Relaxed structures: NaLaI4

In NaLaI4, every Na atom was replaced by Li or Ag. Each began in the structure of NaLaI4, and the atoms and the lattice relaxed within its symmetry.

NaLaI4 (Pmc21), relaxed in LDA (VASP):
{"group": "Pmc2_1", "cell": {"a": 4.671, "b": 8.08, "c": 11.683}, "sites": [["I", "2a", 0, 0.124, 0.3919], ["I", "2a", 0, 0.3632, 0.8823], ["I", "2b", 0.5, 0.1256, 0.1148], ["I", "2b", 0.5, 0.3758, 0.6056], ["La", "2a", 0, 0.1238, 0.6764], ["Na", "2b", 0.5, 0.385, 0.329]]}

AgLaI4 (Pmc21), held on the lattice of NaLaI4, relaxed in LDA (VASP):
{"group": "Pmc2_1", "cell": {"a": 4.671, "b": 8.08, "c": 11.683}, "sites": [["Ag", "2b", 0.5, 0.3819, 0.3326], ["I", "2a", 0, 0.0392, 0.4143], ["I", "2a", 0, 0.4329, 0.8432], ["I", "2b", 0.5, 0.1584, 0.1544], ["I", "2b", 0.5, 0.3439, 0.5789], ["La", "2a", 0, 0.1182, 0.6766]]}
